Relaxed structures: YCu2Er

Films of YCu2Er with (110) faces were cut to different thicknesses. Each has the bulk's composition, and bare surfaces. The in-plane lattice was held at the bulk's, and all atoms relaxed.

The (110) surface of YCu2Er (Fm-3m), 4.8 Å film, spin-polarized, relaxed in PBEsol:
8
Lattice="4.8254 0 0 0 6.8242 0 0 0 15.4129" pbc="T T F"
Er 2.413 3.412 6.203
Y 2.413 0 6.59
Cu 0 1.51 6.891
Cu 0 5.314 6.891
Cu 2.413 1.902 8.522
Cu 2.413 4.922 8.522
Y 0 3.412 8.823
Er 0 0 9.21
